Relaxed structures: Bi2WO6

A uniaxial stress strained Bi2WO6 along [010]. Positive strain is tensile. The atoms and the rest of the lattice relaxed, so that the only stress is the imposed one.

Bi2WO6 (Aea2), relaxed in r2SCAN+SOC:
{"group": "Aea2", "cell": {"a": 5.495, "b": 16.58, "c": 5.526}, "sites": [["Bi", "8b", 0.0251, 0.1728, 0.0084], ["O", "8b", 0.0735, 0.1074, 0.3949], ["O", "8b", 0.2322, 0.2486, 0.717], ["O", "8b", 0.2441, 0.4808, 0.175], ["W", "4a", 0, 0, 0.468]]}

Bi2WO6 (Aea2), -0.75% uniaxial strain along [010], relaxed in r2SCAN (doubtful: two programs disagree under PBEsol):
{"group": "Aea2", "cell": {"a": 5.509, "b": 16.437, "c": 5.523}, "sites": [["Bi", "8b", 0.0243, 0.1732, 0.0045], ["O", "8b", 0.0758, 0.1077, 0.3949], ["O", "8b", 0.2353, 0.25, 0.7178], ["O", "8b", 0.2432, 0.4797, 0.1772], ["W", "4a", 0, 0, 0.4701]]}

Bi2WO6 (Aea2), -0.75% uniaxial strain along [010], relaxed in PBEsol (doubtful: two programs disagree under PBEsol):
{"group": "Aea2", "cell": {"a": 5.485, "b": 16.388, "c": 5.486}, "sites": [["Bi", "8b", 0.0232, 0.1729, 0.9985], ["O", "8b", 0.079, 0.1081, 0.396], ["O", "8b", 0.2398, 0.2514, 0.7198], ["O", "8b", 0.2441, 0.4788, 0.1803], ["W", "4a", 0, 0, 0.4694]]}

Bi2WO6 (Aea2), -0.75% uniaxial strain along [010], relaxed in r2SCAN+SOC:
{"group": "Aea2", "cell": {"a": 5.508, "b": 16.456, "c": 5.531}, "sites": [["Bi", "8b", 0.0247, 0.1727, 0.0075], ["O", "8b", 0.0716, 0.1081, 0.3952], ["O", "8b", 0.2334, 0.2493, 0.7159], ["O", "8b", 0.2438, 0.4811, 0.1761], ["W", "4a", 0, 0, 0.4694]]}

Bi2WO6 (Aea2), -1.5% uniaxial strain along [010], relaxed in r2SCAN (doubtful: two programs disagree under PBEsol):
{"group": "Aea2", "cell": {"a": 5.522, "b": 16.313, "c": 5.529}, "sites": [["Bi", "8b", 0.024, 0.173, 0.0035], ["O", "8b", 0.0741, 0.1084, 0.3951], ["O", "8b", 0.2362, 0.2506, 0.7167], ["O", "8b", 0.2429, 0.4798, 0.1783], ["W", "4a", 0, 0, 0.4715]]}

Bi2WO6 (Aea2), -1.5% uniaxial strain along [010], relaxed in PBEsol (doubtful: two programs disagree under PBEsol):
{"group": "Aea2", "cell": {"a": 5.498, "b": 16.264, "c": 5.49}, "sites": [["Bi", "8b", 0.023, 0.3273, 0.5028], ["O", "8b", 0.0777, 0.3912, 0.1036], ["O", "8b", 0.2404, 0.2481, 0.7815], ["O", "8b", 0.2438, 0.0212, 0.3183], ["W", "4a", 0, 0, 0.5289]]}

Bi2WO6 (Aea2), -1.5% uniaxial strain along [010], relaxed in r2SCAN+SOC:
{"group": "Aea2", "cell": {"a": 5.521, "b": 16.331, "c": 5.538}, "sites": [["Bi", "8b", 0.0244, 0.1726, 0.0068], ["O", "8b", 0.0695, 0.1088, 0.3954], ["O", "8b", 0.2344, 0.2499, 0.7148], ["O", "8b", 0.2436, 0.4814, 0.177], ["W", "4a", 0, 0, 0.4707]]}

Bi2WO6 (Aea2), -2.25% uniaxial strain along [010], relaxed in r2SCAN (doubtful: two programs disagree under PBEsol):
{"group": "Aea2", "cell": {"a": 5.536, "b": 16.189, "c": 5.536}, "sites": [["Bi", "8b", 0.0238, 0.1729, 0.0027], ["O", "8b", 0.0726, 0.109, 0.3953], ["O", "8b", 0.2371, 0.2512, 0.7156], ["O", "8b", 0.2425, 0.48, 0.1793], ["W", "4a", 0, 0, 0.4729]]}

Bi2WO6 (Aea2), -2.25% uniaxial strain along [010], relaxed in PBEsol (doubtful: two programs disagree under PBEsol):
{"group": "Aea2", "cell": {"a": 5.512, "b": 16.14, "c": 5.495}, "sites": [["Bi", "8b", 0.0229, 0.3274, 0.5041], ["O", "8b", 0.0764, 0.3906, 0.1032], ["O", "8b", 0.241, 0.2476, 0.7829], ["O", "8b", 0.2434, 0.0211, 0.3169], ["W", "4a", 0, 0, 0.5272]]}

Bi2WO6 (Aea2), -2.25% uniaxial strain along [010], relaxed in r2SCAN+SOC:
{"group": "Aea2", "cell": {"a": 5.535, "b": 16.207, "c": 5.549}, "sites": [["Bi", "8b", 0.0239, 0.1725, 0.007], ["O", "8b", 0.0671, 0.1095, 0.3951], ["O", "8b", 0.2353, 0.2506, 0.7139], ["O", "8b", 0.2434, 0.4818, 0.1775], ["W", "4a", 0, 0, 0.4717]]}

Bi2WO6 (Aea2), -2.25% uniaxial strain along [010], other dimensions held, relaxed in r2SCAN (doubtful: two programs disagree under PBEsol):
{"group": "Aea2", "cell": {"a": 5.496, "b": 16.189, "c": 5.518}, "sites": [["Bi", "8b", 0.0226, 0.1727, 0.9999], ["O", "8b", 0.0723, 0.1093, 0.3972], ["O", "8b", 0.2387, 0.2513, 0.7158], ["O", "8b", 0.2441, 0.4801, 0.1802], ["W", "4a", 0, 0, 0.4726]]}

Bi2WO6 (Aea2), -2.25% uniaxial strain along [010], other dimensions held, relaxed in PBEsol (doubtful: two programs disagree under PBEsol):
{"group": "Aea2", "cell": {"a": 5.473, "b": 16.14, "c": 5.482}, "sites": [["Bi", "8b", 0.0217, 0.1723, 0.9936], ["O", "8b", 0.0751, 0.1098, 0.3989], ["O", "8b", 0.2417, 0.2523, 0.7166], ["O", "8b", 0.245, 0.4793, 0.184], ["W", "4a", 0, 0, 0.4724]]}

Bi2WO6 (Aea2), -2.25% uniaxial strain along [010], other dimensions held, relaxed in r2SCAN+SOC:
{"group": "Aea2", "cell": {"a": 5.495, "b": 16.207, "c": 5.526}, "sites": [["Bi", "8b", 0.0229, 0.1722, 0.0034], ["O", "8b", 0.0668, 0.1098, 0.3974], ["O", "8b", 0.2365, 0.2505, 0.7137], ["O", "8b", 0.245, 0.4819, 0.1789], ["W", "4a", 0, 0, 0.4716]]}
